Relaxed structures: Ca2HgI4

Sheets with different numbers of (0001) layers were taken from layered Ca2HgI4, stacked as in the bulk. Indices refer to the conventional cell of the ordered crystal (R-3m). Each sheet stands free in vacuum, and its atoms and in-plane lattice relaxed.

Ca2HgI4 (R-3m), relaxed in SCAN+rVV10 (VASP):
{"group": "R-3m", "cell": {"a": 4.452, "c": 49.908}, "sites": [["Ca", "6c", 0, 0, 0.4297], ["Hg", "3a", 0, 0, 0], ["I", "6c", 0, 0, 0.1322], ["I", "6c", 0, 0, 0.2727]]}

Ca2HgI4 (R-3m), relaxed in LDA (CP2K):
{"group": "R-3m", "cell": {"a": 4.346, "c": 47.75}, "sites": [["Ca", "6c", 0, 0, 0.4286], ["Hg", "3a", 0, 0, 0], ["I", "6c", 0, 0, 0.1324], ["I", "6c", 0, 0, 0.2753]]}

A sheet of Ca2HgI4 (R-3m), 1 layer, unstable to distortion according to a learned potential, relaxed in r2SCAN+rVV10 (our DFT code):
7
Lattice="4.4383 0 0 -2.2191 3.8437 0 0 0 26.0886" pbc="T T F"
I 0 0 6.476
Ca 2.219 1.281 8.263
I 0 2.562 10.053
Hg 0 0 13.044
I 2.219 1.281 16.036
Ca 0 2.562 17.826
I 0 0 19.613

A sheet of Ca2HgI4 (R-3m), 1 layer, unstable to distortion according to a learned potential, relaxed in rVV10 (our DFT code):
7
Lattice="4.4529 0 0 -2.2264 3.8563 0 0 0 26.0886" pbc="T T F"
I 0 0 6.478
Ca 2.226 1.285 8.286
I 0 2.571 10.1
Hg 0 0 13.044
I 2.226 1.285 15.989
Ca 0 2.571 17.802
I 0 0 19.61

A sheet of Ca2HgI4 (R-3m), 1 layer, unstable to distortion according to a learned potential, relaxed in SCAN+rVV10 (VASP):
7
Lattice="4.4588 0 0 -2.2294 3.8615 0 0 0 26.0886" pbc="T T F"
I 0 0 6.501
Ca 2.229 1.287 8.287
I 0 2.574 10.071
Hg 0 0 13.044
I 2.229 1.287 16.018
Ca 0 2.574 17.802
I 0 0 19.587

A sheet of Ca2HgI4 (R-3m), 1 layer, unstable to distortion according to a learned potential, relaxed in LDA (CP2K):
7
Lattice="4.341 0 0 -2.1705 3.7594 0 0 0 26.0886" pbc="T T F"
I 0 0 6.714
Ca 2.171 1.253 8.487
I 0 2.506 10.27
Hg 0 0 13.044
I 2.171 1.253 15.819
Ca 0 2.506 17.601
I 0 0 19.375

A sheet of Ca2HgI4 (R-3m), 2 layers, relaxed in r2SCAN+rVV10 (our DFT code):
14
Lattice="4.4389 0 0 -2.2195 3.8442 0 0 0 42.5005" pbc="T T F"
I 0 0 6.45
Ca 2.219 1.281 8.235
I 0 2.563 10.023
Hg 0 0 13.001
I 2.219 1.281 15.978
Ca 0 2.563 17.764
I 0 0 19.547
I 2.219 1.281 22.954
Ca 0 2.563 24.737
I 0 0 26.523
Hg 2.219 1.281 29.499
I 0 2.563 32.477
Ca 0 0 34.266
I 2.219 1.281 36.051

A sheet of Ca2HgI4 (R-3m), 2 layers, relaxed in rVV10 (our DFT code):
14
Lattice="4.4543 0 0 -2.2271 3.8575 0 0 0 42.5005" pbc="T T F"
I 0 0 6.479
Ca 2.227 1.286 8.287
I 0 2.572 10.099
Hg 0 0 13.037
I 2.227 1.286 15.972
Ca 0 2.572 17.782
I 0 0 19.588
I 2.227 1.286 22.913
Ca 0 2.572 24.719
I 0 0 26.529
Hg 2.227 1.286 29.464
I 0 2.572 32.401
Ca 0 0 34.214
I 2.227 1.286 36.022

A sheet of Ca2HgI4 (R-3m), 2 layers, relaxed in SCAN+rVV10 (VASP):
14
Lattice="4.4562 0 0 -2.2281 3.8592 0 0 0 42.5005" pbc="T T F"
I 0 0 6.361
Ca 2.228 1.286 8.145
I 0 2.573 9.931
Hg 0 0 12.948
I 2.228 1.286 15.966
Ca 0 2.573 17.751
I 0 0 19.532
I 2.228 1.286 22.969
Ca 0 2.573 24.749
I 0 0 26.534
Hg 2.228 1.286 29.553
I 0 2.573 32.569
Ca 0 0 34.355
I 2.228 1.286 36.14

A sheet of Ca2HgI4 (R-3m), 2 layers, relaxed in LDA (CP2K):
14
Lattice="4.3434 0 0 -2.1717 3.7615 0 0 0 42.5005" pbc="T T F"
I 0 0 6.957
Ca 2.172 1.254 8.729
I 0 2.508 10.511
Hg 0 0 13.285
I 2.172 1.254 16.059
Ca 0 2.508 17.84
I 0 0 19.614
I 2.172 1.254 22.887
Ca 0 2.508 24.661
I 0 0 26.442
Hg 2.172 1.254 29.215
I 0 2.508 31.989
Ca 0 0 33.771
I 2.172 1.254 35.544
